Relaxed structures: Ti4Co7Ge6

One point defect at a time was put into Ti4Co7Ge6: Co vacancy (4-fold site); H interstitial; O interstitial. The perfect cell has 34 atoms. Its lattice was held, and the atoms relaxed.

A neutral Co vacancy (4-fold site) in Ti4Co7Ge6 (Im-3m), 34-atom cell, relaxed in r2SCAN:
{"group": "P-4m2", "cell": {"a": 7.591, "c": 7.591}, "sites": [["Co", "1a", 0, 0, 0], ["Co", "1c", 0.5, 0.5, 0.5], ["Co", "1d", 0, 0, 0.5], ["Co", "2g", 0, 0.5, 0.2478], ["Co", "4j", 0, 0.2508, 0.7482], ["Co", "4k", 0.249, 0.5, 0.7457], ["Ge", "2g", 0, 0.5, 0.5587], ["Ge", "2g", 0, 0.5, 0.9348], ["Ge", "4j", 0, 0.187, 0.2501], ["Ge", "4k", 0.3203, 0.5, 0.2384], ["Ti", "4h", 0.2494, 0.2494, 0], ["Ti", "4i", 0.2529, 0.2529, 0.5]]}

A neutral Co vacancy (4-fold site) in Ti4Co7Ge6 (Im-3m), 34-atom cell, relaxed in PBEsol:
{"group": "P-4m2", "cell": {"a": 7.56, "c": 7.56}, "sites": [["Co", "1a", 0, 0, 0], ["Co", "1c", 0.5, 0.5, 0.5], ["Co", "1d", 0, 0, 0.5], ["Co", "2g", 0, 0.5, 0.2471], ["Co", "4j", 0, 0.2505, 0.7483], ["Co", "4k", 0.2488, 0.5, 0.7456], ["Ge", "2g", 0, 0.5, 0.5574], ["Ge", "2g", 0, 0.5, 0.9355], ["Ge", "4j", 0, 0.1881, 0.2508], ["Ge", "4k", 0.3198, 0.5, 0.2372], ["Ti", "4h", 0.2486, 0.2486, 0], ["Ti", "4i", 0.2533, 0.2533, 0.5]]}

A neutral H interstitial in Ti4Co7Ge6 (Im-3m), 34-atom cell, relaxed in r2SCAN:
{"group": "Amm2", "cell": {"a": 7.591, "b": 10.735, "c": 10.735}, "sites": [["Co", "2a", 0, 0, 0.0002], ["Co", "2b", 0.5, 0, 0.5021], ["Co", "4d", 0, 0.1237, 0.3761], ["Co", "4d", 0, 0.1261, 0.6252], ["Co", "4e", 0.5, 0.1247, 0.1266], ["Co", "4e", 0.5, 0.125, 0.8765], ["Co", "8f", 0.2496, 0.2499, 0.7515], ["Ge", "4c", 0.1884, 0, 0.499], ["Ge", "4c", 0.3135, 0, 0.0018], ["Ge", "4d", 0, 0.1565, 0.158], ["Ge", "4d", 0, 0.1601, 0.8475], ["Ge", "4e", 0.5, 0.1566, 0.3444], ["Ge", "4e", 0.5, 0.1576, 0.6583], ["H", "2a", 0, 0, 0.7049], ["Ti", "4c", 0.2501, 0, 0.2502], ["Ti", "4c", 0.2572, 0, 0.7528], ["Ti", "8f", 0.252, 0.2494, 0.5021]]}

A neutral H interstitial in Ti4Co7Ge6 (Im-3m), 34-atom cell, relaxed in PBEsol:
{"group": "Amm2", "cell": {"a": 7.56, "b": 10.691, "c": 10.691}, "sites": [["Co", "2a", 0, 0, 0], ["Co", "2b", 0.5, 0, 0.5021], ["Co", "4d", 0, 0.1237, 0.3762], ["Co", "4d", 0, 0.1265, 0.6249], ["Co", "4e", 0.5, 0.1247, 0.1266], ["Co", "4e", 0.5, 0.125, 0.8765], ["Co", "8f", 0.2497, 0.2499, 0.7514], ["Ge", "4c", 0.1893, 0, 0.4993], ["Ge", "4c", 0.3125, 0, 0.0018], ["Ge", "4d", 0, 0.1557, 0.1575], ["Ge", "4d", 0, 0.1595, 0.8477], ["Ge", "4e", 0.5, 0.156, 0.3449], ["Ge", "4e", 0.5, 0.1572, 0.6576], ["H", "2a", 0, 0, 0.7067], ["Ti", "4c", 0.2503, 0, 0.2504], ["Ti", "4c", 0.2573, 0, 0.7527], ["Ti", "8f", 0.2519, 0.2496, 0.5019]]}

A neutral O interstitial in Ti4Co7Ge6 (Im-3m), 34-atom cell, relaxed in r2SCAN:
{"group": "Amm2", "cell": {"a": 7.591, "b": 10.735, "c": 10.735}, "sites": [["Co", "2a", 0, 0, 0.0067], ["Co", "2b", 0.5, 0, 0.5067], ["Co", "4d", 0, 0.1202, 0.3722], ["Co", "4d", 0, 0.1366, 0.6175], ["Co", "4e", 0.5, 0.1229, 0.1275], ["Co", "4e", 0.5, 0.1264, 0.8774], ["Co", "8f", 0.2473, 0.2499, 0.2535], ["Ge", "4c", 0.1901, 0, 0.4927], ["Ge", "4c", 0.3132, 0, 0.9969], ["Ge", "4d", 0, 0.1548, 0.1577], ["Ge", "4d", 0, 0.1678, 0.8588], ["Ge", "4e", 0.5, 0.1549, 0.3451], ["Ge", "4e", 0.5, 0.1602, 0.661], ["O", "2a", 0, 0, 0.7253], ["Ti", "4c", 0.2482, 0, 0.2443], ["Ti", "4c", 0.2571, 0, 0.7402], ["Ti", "8f", 0.2551, 0.2479, 0.5048]]}

A neutral O interstitial in Ti4Co7Ge6 (Im-3m), 34-atom cell, relaxed in PBEsol:
{"group": "Amm2", "cell": {"a": 7.56, "b": 10.691, "c": 10.691}, "sites": [["Co", "2a", 0, 0, 0.0062], ["Co", "2b", 0.5, 0, 0.5069], ["Co", "4d", 0, 0.1204, 0.3725], ["Co", "4d", 0, 0.1362, 0.617], ["Co", "4e", 0.5, 0.1231, 0.1272], ["Co", "4e", 0.5, 0.1265, 0.8773], ["Co", "8f", 0.2475, 0.2499, 0.2536], ["Ge", "4c", 0.191, 0, 0.4929], ["Ge", "4c", 0.3123, 0, 0.997], ["Ge", "4d", 0, 0.1546, 0.1573], ["Ge", "4d", 0, 0.1671, 0.8594], ["Ge", "4e", 0.5, 0.1539, 0.3453], ["Ge", "4e", 0.5, 0.1595, 0.6606], ["O", "2a", 0, 0, 0.7261], ["Ti", "4c", 0.248, 0, 0.2442], ["Ti", "4c", 0.2568, 0, 0.7408], ["Ti", "8f", 0.2559, 0.2478, 0.5045]]}
